Computed properties of Ru4AuAl5 (P4/mmm)

The starting structure is a calculated one from the Alexandria database (agm003639435).

The geometry is from r2SCAN (VASP, 450 eV cutoff) under symmetry constraints. Values from PBEsol (GPAW) and the machine-learned potential PET-OMat-S follow a separate relaxation.

Computing times, on virtual CPUs of a shared Intel Xeon server
Method | k-points | One run
r2SCAN (VASP) | 10×10×2 | not given
r2SCAN (GPAW) | 10×10×2 | 2.4 min on 6 CPUs
PBEsol (GPAW) | 10×10×2 | 2.3 min on 2 CPUs
MS-B86bl (VASP) | 10×10×2 | not given
PET-OMat-S | n/a | under 1 s on 1 CPU
One run is the wall time to compute the 10-atom cell from scratch, at fixed geometry with those k-points, plus any analysis of its bands, orbitals and charges, which differs between methods.

The density of states is a broadened average over interpolated bands, and can be 20% or more from the value at the Fermi level itself.

Property | Method and value
Formation energy (eV/atom) | r2SCAN gives −0.704, PBEsol gives −0.610, PET-OMat-S gives −0.623
Volume per atom (Å³) | r2SCAN gives 13.74, PBEsol gives 13.71, PET-OMat-S gives 14.05
Bulk modulus (GPa) | PET-OMat-S gives 175
Density of states at E_F (states/eV per atom) | r2SCAN gives 0.50, PBEsol gives 0.54

It has no band gap in r2SCAN, and the states at the Fermi level are mainly Ru d.

At 0 K, PET-OMat-S finds no imaginary vibration in a supercell of 40 atoms.

The crystal is tetragonal (P4/mmm). Its primitive cell in JSON:
{"lattice_angstrom": [[3.0389, 0.0, 0.0], [0.0, 3.0389, 0.0], [0.0, 0.0, 14.8768]], "species": ["Al", "Al", "Al", "Al", "Al", "Ru", "Ru", "Ru", "Ru", "Au"], "fractional": [[0.5, 0.5, 0.5], [0.5, 0.5, 0.1159], [0.5, 0.5, 0.8841], [0.5, 0.5, 0.3041], [0.5, 0.5, 0.6959], [0.0, 0.0, 0.2009], [0.0, 0.0, 0.7991], [0.0, 0.0, 0.4007], [0.0, 0.0, 0.5993], [0.0, 0.0, 0.0]]}